Crystal record: BaSrZrSnO6 (Pmm2)

BaSrZrSnO6 was modelled from BaSrHf2O6 (Pmm2; itself made from BaTiO3 by substitution) by rearranging the Sr and Ba atoms into a pattern of space group P4/mmm, then replacing Hf by Zr, then making a 2 + 2 superlattice of Zr and Sn (100) planes ({110} on the underlying cubic axes).

Method
We optimised the atoms and lattice with plane-wave PBE in VASP, keeping the symmetry. We then ran the hybrid PBE0@PBE (GPAW) on the result.

Computing times, on virtual CPUs of a shared server
Method | k-points | One run
PBE (VASP) | 5×3×2 | not given
r2SCAN (VASP) | 5×3×2 | not given
PBE0@PBE (GPAW) | 3×2×1 | 1.8 min on 6 CPUs
One run is the wall time to compute the 20-atom cell from scratch, at fixed geometry with those k-points, plus any analysis of its bands, orbitals and charges, which differs between methods.

A machine-learned potential finds that this structure, once disturbed, distorts and gains at least 10 meV per atom.

Structure
Orthorhombic, Pmm2 (No. 25), with a = 4.187 Å, b = 5.902 Å, c = 11.806 Å
O 2g (0, 0.250, 0.8547), 2g (0, 0.245, 0.3571), 2g (0, 0.244, 0.6102), 2g (0, 0.247, 0.1089), 1d (1/2, 1/2, 0.7305), 1d (1/2, 1/2, 0.2324), 1c (1/2, 0, 0.9863), 1c (1/2, 0, 0.4866)
Sr 1c (1/2, 0, 0.7223), 1c (1/2, 0, 0.2294)
Ba 1d (1/2, 1/2, 0.9801), 1d (1/2, 1/2, 0.4842)
Sn 1b (0, 1/2, 0.7318), 1a (0, 0, 0.4817)
Zr 1b (0, 1/2, 0.2326), 1a (0, 0, 0.9801)

Properties
Method | Band gap (eV) | Formation energy (eV/atom) | Volume per atom (Å³) | Harmonic-mean electron mass (m_e)
PBE | 2.27 | −2.739 | 14.59 | 0.393
PBE0@PBE | 4.63 | n/a | n/a | n/a

In PBE the gap is indirect; the valence edge is mainly O p; the conduction edge is mainly Sn s and O p.

Stability
At 0 K, the machine-learned potential MACE-MPA-0+D3(BJ) finds it unstable, with imaginary vibration at the zone centre (down to 91i cm⁻¹).